Relaxed structures: In4AlP5

In In4AlP5, every P atom was replaced by As or Sb. Each began in the structure of In4AlP5, and the atoms and the lattice relaxed within its symmetry.

In4AlP5 (I-4), relaxed in r2SCAN (our DFT code):
{"group": "I-4", "cell": {"a": 9.191, "c": 5.818}, "sites": [["Al", "2b", 0, 0, 0.5], ["In", "8g", 0.101, 0.2962, 0.0002], ["P", "2c", 0, 0.5, 0.25], ["P", "8g", 0.0937, 0.8094, 0.7339]]}

In4AlP5 (I-4), relaxed in LDA (VASP):
{"group": "I-4", "cell": {"a": 9.087, "c": 5.751}, "sites": [["Al", "2b", 0, 0, 0.5], ["In", "8g", 0.1008, 0.2964, 0.0001], ["P", "2c", 0, 0.5, 0.25], ["P", "8g", 0.0941, 0.8088, 0.7348]]}

In4AlAs5 (I-4), relaxed in r2SCAN (our DFT code):
{"group": "I-4", "cell": {"a": 9.509, "c": 6.019}, "sites": [["Al", "2b", 0, 0, 0.5], ["As", "2c", 0, 0.5, 0.25], ["As", "8g", 0.094, 0.809, 0.7344], ["In", "8g", 0.1008, 0.2963, 0.0002]]}

In4AlAs5 (I-4), relaxed in PBEsol (our DFT code):
{"group": "I-4", "cell": {"a": 9.481, "c": 6.0}, "sites": [["Al", "2b", 0, 0, 0.5], ["As", "2c", 0, 0.5, 0.25], ["As", "8g", 0.0943, 0.8086, 0.7348], ["In", "8g", 0.1007, 0.2963, 0.0003]]}

In4AlSb5 (I-4), relaxed in r2SCAN (our DFT code):
{"group": "I-4", "cell": {"a": 10.235, "c": 6.477}, "sites": [["Al", "2b", 0, 0, 0.5], ["In", "8g", 0.1005, 0.2968, 0.0002], ["Sb", "2c", 0, 0.5, 0.25], ["Sb", "8g", 0.0953, 0.8073, 0.737]]}

In4AlSb5 (I-4), relaxed in PBEsol (our DFT code):
{"group": "I-4", "cell": {"a": 10.184, "c": 6.444}, "sites": [["Al", "2b", 0, 0, 0.5], ["In", "8g", 0.1003, 0.2968, 0.0002], ["Sb", "2c", 0, 0.5, 0.25], ["Sb", "8g", 0.0955, 0.8069, 0.7373]]}

In4AlSb5 (I-4), relaxed in LDA (VASP):
{"group": "I-4", "cell": {"a": 10.1, "c": 6.39}, "sites": [["Al", "2b", 0, 0, 0.5], ["In", "8g", 0.1003, 0.297, 0], ["Sb", "2c", 0, 0.5, 0.25], ["Sb", "8g", 0.0958, 0.8065, 0.7382]]}

In4AlAs5 (I-4), held on the lattice of In4AlP5, relaxed in r2SCAN (our DFT code):
{"group": "I-4", "cell": {"a": 9.191, "c": 5.818}, "sites": [["Al", "2b", 0, 0, 0.5], ["As", "2c", 0, 0.5, 0.25], ["As", "8g", 0.0943, 0.8091, 0.7329], ["In", "8g", 0.1001, 0.2956, 0.9996]]}

In4AlAs5 (I-4), held on the lattice of In4AlP5, relaxed in PBEsol (our DFT code):
{"group": "I-4", "cell": {"a": 9.153, "c": 5.793}, "sites": [["Al", "2b", 0, 0, 0.5], ["As", "2c", 0, 0.5, 0.25], ["As", "8g", 0.0947, 0.8086, 0.7328], ["In", "8g", 0.0997, 0.2953, 0.9998]]}
